Relaxed structures: AuAg3In8

Films of AuAg3In8 with (111) faces were cut to different thicknesses. Each has the bulk's composition, and bare surfaces. The in-plane lattice was held at the bulk's, and all atoms relaxed.

AuAg3In8 (Pm-3m), relaxed in PBEsol:
{"group": "Pm-3m", "cell": {"a": 6.555}, "sites": [["Ag", "3c", 0, 0.5, 0.5], ["Au", "1a", 0, 0, 0], ["In", "8g", 0.2499, 0.2499, 0.2499]]}

The (111) surface of AuAg3In8 (Pm-3m), 3.8 Å film, relaxed in r2SCAN:
12
Lattice="9.3323 0 0 -4.6662 8.082 0 0 0 14.8948" pbc="T T F"
In 0 0 6.733
In 4.666 0.01 6.704
In 2.342 4.036 6.704
In 6.991 4.036 6.704
Ag 0 2.694 7.447
Au 4.666 2.694 7.447
Ag -2.333 6.735 7.447
Ag 2.333 6.735 7.447
In 2.342 1.352 8.191
In 6.991 1.352 8.191
In 0 5.388 8.162
In 4.666 5.378 8.191

The (111) surface of AuAg3In8 (Pm-3m), 3.8 Å film, relaxed in PBEsol:
12
Lattice="9.2707 0 0 -4.6354 8.0287 0 0 0 14.8948" pbc="T T F"
In 0 0 6.724
In 4.635 0.006 6.699
In 2.323 4.011 6.699
In 6.948 4.011 6.699
Ag 0 2.676 7.447
Au 4.635 2.676 7.447
Ag -2.318 6.691 7.447
Ag 2.318 6.691 7.447
In 2.323 1.341 8.196
In 6.948 1.341 8.196
In 4.635 5.346 8.196
In 0 5.352 8.171

The (111) surface of AuAg3In8 (Pm-3m), 7.6 Å film, relaxed in r2SCAN:
24
Lattice="9.3323 0 0 -4.6662 8.082 0 0 0 18.6797" pbc="T T F"
In 0 0 6.474
In 4.666 0.074 6.543
In 2.397 4.004 6.543
In 6.935 4.004 6.543
Ag 0 2.688 7.357
Ag -2.338 6.738 7.357
Ag 2.338 6.738 7.357
Au 4.666 2.694 7.536
In 0 5.388 8.343
In 2.309 1.333 8.466
In 7.024 1.333 8.466
In 4.666 5.416 8.466
In 0 2.666 10.214
In -2.358 6.749 10.214
In 2.358 6.749 10.214
In 4.666 2.694 10.336
Au 0 5.388 11.144
Ag 2.328 1.344 11.322
Ag 7.005 1.344 11.322
Ag 4.666 5.394 11.322
In -2.269 4.078 12.137
In 2.269 4.078 12.137
In 0 8.008 12.137
In 0 0 12.205

The (111) surface of AuAg3In8 (Pm-3m), 7.6 Å film, relaxed in PBEsol:
24
Lattice="9.2707 0 0 -4.6354 8.0287 0 0 0 18.6797" pbc="T T F"
In 0 0 6.528
In 4.635 0.057 6.57
In 2.367 3.986 6.57
In 6.904 3.986 6.57
Ag 0 2.673 7.371
Ag -2.32 6.692 7.371
Ag 2.32 6.692 7.371
Au 4.635 2.676 7.517
In 0 5.352 8.367
In 2.297 1.326 8.469
In 6.974 1.326 8.469
In 4.635 5.377 8.469
In 0 2.652 10.21
In -2.339 6.703 10.21
In 2.339 6.703 10.21
In 4.635 2.676 10.312
Au 0 5.352 11.163
Ag 2.315 1.337 11.308
Ag 6.956 1.337 11.308
Ag 4.635 5.355 11.308
In -2.268 4.043 12.11
In 2.268 4.043 12.11
In 0 7.972 12.11
In 0 0 12.152

The (111) surface of AuAg3In8 (Pm-3m), 11.4 Å film, relaxed in r2SCAN:
36
Lattice="9.3323 0 0 -4.6662 8.082 0 0 0 22.4645" pbc="T T F"
In 0 0 6.524
In 4.666 0.041 6.553
In 2.368 4.021 6.553
In 6.964 4.021 6.553
Ag 0 2.701 7.362
Ag -2.327 6.731 7.362
Ag 2.327 6.731 7.362
Au 4.666 2.694 7.505
In 2.316 1.337 8.323
In 7.016 1.337 8.323
In 0 5.388 8.32
In 4.666 5.408 8.323
In 0 2.707 10.236
In -2.322 6.729 10.236
In 2.322 6.729 10.236
In 4.666 2.694 10.317
Ag 2.333 1.347 11.232
Ag 6.999 1.347 11.232
Au 0 5.388 11.232
Ag 4.666 5.388 11.232
In 0 0 12.148
In -2.322 4.047 12.228
In 2.322 4.047 12.228
In 0 8.069 12.228
In 2.35 1.357 14.142
In 6.982 1.357 14.142
In 0 5.388 14.144
In 4.666 5.368 14.142
Au 0 0 14.96
Ag -2.327 4.045 15.102
Ag 2.327 4.045 15.102
Ag 0 8.075 15.102
In 0 2.653 15.912
In 4.666 2.694 15.94
In -2.368 6.755 15.912
In 2.368 6.755 15.912

The (111) surface of AuAg3In8 (Pm-3m), 11.4 Å film, relaxed in PBEsol:
36
Lattice="9.2707 0 0 -4.6354 8.0287 0 0 0 22.4645" pbc="T T F"
In 0 0 6.572
In 4.635 0.032 6.601
In 2.345 3.998 6.601
In 6.925 3.998 6.601
Ag 0 2.681 7.392
Ag -2.313 6.688 7.392
Ag 2.313 6.688 7.392
Au 4.635 2.676 7.513
In 0 5.352 8.345
In 2.299 1.327 8.354
In 6.971 1.327 8.354
In 4.635 5.374 8.354
In 0 2.685 10.248
In -2.31 6.686 10.248
In 2.31 6.686 10.248
In 4.635 2.676 10.313
Ag 2.318 1.338 11.232
Ag 6.953 1.338 11.232
Au 0 5.352 11.232
Ag 4.635 5.352 11.232
In 0 0 12.151
In -2.31 4.019 12.216
In 2.31 4.019 12.216
In 0 8.02 12.216
In 2.336 1.349 14.111
In 6.935 1.349 14.111
In 4.635 5.331 14.111
In 0 5.352 14.12
Au 0 0 14.951
Ag -2.313 4.017 15.073
Ag 2.313 4.017 15.073
Ag 0 8.024 15.073
In 0 2.644 15.864
In 4.635 2.676 15.892
In -2.345 6.707 15.864
In 2.345 6.707 15.864
